Relaxed structures: RbKNaTiOF5

In RbKNaTiOF5, every Na atom was replaced by Li, Ag or Cs. Each began in the structure of RbKNaTiOF5, and the atoms and the lattice relaxed within its symmetry.

RbKNaTiOF5 (Imm2), relaxed in HSE06:
{"group": "Imm2", "cell": {"a": 5.97, "b": 5.978, "c": 8.503}, "sites": [["F", "2a", 0, 0, 0.4821], ["F", "8e", 0.227, 0.2285, 0.2582], ["K", "2b", 0, 0.5, 0.4932], ["Na", "2a", 0, 0, 0.752], ["O", "2a", 0, 0, 0.0353], ["Rb", "2b", 0, 0.5, 0.9987], ["Ti", "2a", 0, 0, 0.233]]}

RbKLiTiOF5 (Imm2), relaxed in PBEsol:
{"group": "Imm2", "cell": {"a": 5.763, "b": 5.785, "c": 8.043}, "sites": [["F", "2a", 0, 0, 0.5031], ["F", "8e", 0.2359, 0.2365, 0.7429], ["K", "2b", 0, 0.5, 0.5027], ["Li", "2a", 0, 0, 0.2488], ["O", "2a", 0, 0, 0.979], ["Rb", "2b", 0, 0.5, 0.9995], ["Ti", "2a", 0, 0, 0.768]]}

RbKLiTiOF5 (Imm2), relaxed in r2SCAN:
{"group": "Imm2", "cell": {"a": 5.764, "b": 5.788, "c": 8.062}, "sites": [["F", "2a", 0, 0, 0.5032], ["F", "8e", 0.2365, 0.237, 0.743], ["K", "2b", 0, 0.5, 0.5025], ["Li", "2a", 0, 0, 0.2498], ["O", "2a", 0, 0, 0.978], ["Rb", "2b", 0, 0.5, 0.9993], ["Ti", "2a", 0, 0, 0.7681]]}

RbKAgTiOF5 (Imm2), unstable to distortion according to a learned potential, relaxed in PBEsol:
{"group": "Imm2", "cell": {"a": 6.27, "b": 6.314, "c": 8.117}, "sites": [["Ag", "2a", 0, 0, 0.7603], ["F", "2a", 0, 0, 0.4911], ["F", "8e", 0.2157, 0.2123, 0.2594], ["K", "2b", 0, 0.5, 0.9896], ["O", "2a", 0, 0, 0.0203], ["Rb", "2b", 0, 0.5, 0.4969], ["Ti", "2a", 0, 0, 0.2313]]}

RbKAgTiOF5 (Imm2), unstable to distortion according to a learned potential, relaxed in r2SCAN:
{"group": "Imm2", "cell": {"a": 6.23, "b": 6.235, "c": 8.258}, "sites": [["Ag", "2a", 0, 0, 0.7596], ["F", "2a", 0, 0, 0.486], ["F", "8e", 0.2178, 0.2158, 0.2587], ["K", "2b", 0, 0.5, 0.992], ["O", "2a", 0, 0, 0.0249], ["Rb", "2b", 0, 0.5, 0.4984], ["Ti", "2a", 0, 0, 0.2316]]}

RbKCsTiOF5 (Imm2), unstable to distortion according to a learned potential, relaxed in PBEsol:
{"group": "Imm2", "cell": {"a": 5.909, "b": 7.348, "c": 9.59}, "sites": [["Cs", "2a", 0, 0, 0.7494], ["F", "2a", 0, 0, 0.4577], ["F", "8e", 0.2352, 0.1805, 0.2613], ["K", "2b", 0, 0.5, 0.9395], ["O", "2a", 0, 0, 0.0599], ["Rb", "2b", 0, 0.5, 0.5377], ["Ti", "2a", 0, 0, 0.2378]]}

RbKCsTiOF5 (Imm2), unstable to distortion according to a learned potential, relaxed in r2SCAN:
{"group": "Imm2", "cell": {"a": 5.935, "b": 7.372, "c": 9.625}, "sites": [["Cs", "2a", 0, 0, 0.7491], ["F", "2a", 0, 0, 0.4568], ["F", "8e", 0.2344, 0.1799, 0.2619], ["K", "2b", 0, 0.5, 0.941], ["O", "2a", 0, 0, 0.0609], ["Rb", "2b", 0, 0.5, 0.5341], ["Ti", "2a", 0, 0, 0.2378]]}
